Computed properties of BaPbVO4 (Cmcm)

BaPbVO4 was built from Ba2VO4 (I4/mmm) by replacing 50% of the Ba by Pb in an ordered pattern.

We optimised the atoms and lattice with plane-wave r2SCAN in our DFT code, keeping the symmetry. For comparison we relaxed it with PBEsol (our DFT code).

Computing times, on virtual CPUs of a shared AMD EPYC server
Method | k-points | One run
r2SCAN (our DFT code) | 6×6×6 | 2.3 min on 2 CPUs
r2SCAN (VASP) | 6×6×6 | not given
PBEsol (our DFT code) | 6×6×6 | 2.1 min on 1 CPU
r2SCAN+rVV10 (our DFT code) | 6×6×6 | 1.8 min on 2 CPUs
HSE06 (our DFT code) | 6×6×6 | 79 s on 12 CPUs
PBEsol+DMFT (w2dynamics) | 8×6×8 | not given
One run is the wall time to compute the 14-atom cell from scratch, at fixed geometry with those k-points, plus any analysis of its bands, orbitals and charges, which differs between methods. DMFT's k-points and times are for primitive cells, which can have fewer atoms, and one run covers its bands and all the iterations of its loop.

A machine-learned potential finds that this structure, once disturbed, distorts and gains at least 9 meV per atom. r2SCAN tends to overstate a metal's moments. r2SCAN often misses the gap of magnetic compounds like this one. The density of states is a broadened average over interpolated bands, and can be 20% or more from the value at the Fermi level itself. Bulk BaPbVO4 was computed with parallel spins. At its relaxed geometry under PBEsol, one antiparallel start ends within 15 meV per magnetic atom, so the true order is left open. That test may not hold for r2SCAN, which finds much larger moments.

Property | Method and value
Formation energy (eV/atom) | r2SCAN gives −2.362, PBEsol gives −2.219
Spin moment per atom (μB) | r2SCAN gives 0.14, PBEsol gives 0.12
Volume per atom (Å³) | r2SCAN gives 14.25, PBEsol gives 13.87
Density of states within 0.4 eV of E_F (states/eV per atom) | r2SCAN gives 0.29, PBEsol gives 0.32

It has no band gap in r2SCAN, and the states at the Fermi level are mainly V d. Dynamical mean-field theory (PBEsol+DMFT in w2dynamics; U = 5.8 eV and J = 0.64 eV on V d; a static U of 8 eV on O p) describes the paramagnet at 600 K. Such results depend on U and J, and some true Mott insulators stay metals. The paramagnet is a Fermi liquid. It has a mass enhancement of 2.1 and unscreened d moments of up to 0.7 μB.

At 0 K, the machine-learned potential MACE-MPA-0 finds it unstable, with imaginary vibration at the zone centre (down to 92i cm⁻¹).

The crystal is orthorhombic (Cmcm). Its primitive cell in extended XYZ format, in Å:
14
Lattice="-3.8806 3.8806 0 -3.8601 -3.8601 0 -1.9301 -1.9301 6.6582" pbc="T T T"
O -3.876 1.945 0
O -3.865 -1.925 0
O -1.935 0.005 0
O -5.806 0.015 0
O -3.86 -3.86 1.952
O -3.87 0.01 1.991
O -5.8 -1.92 4.706
O -1.93 -1.93 4.667
V -1.93 -1.93 6.648
V -3.87 0.01 0.01
Ba -3.86 -3.86 4.662
Ba -5.8 -1.92 1.996
Pb -3.87 0.01 4.768
Pb -1.93 -1.93 1.89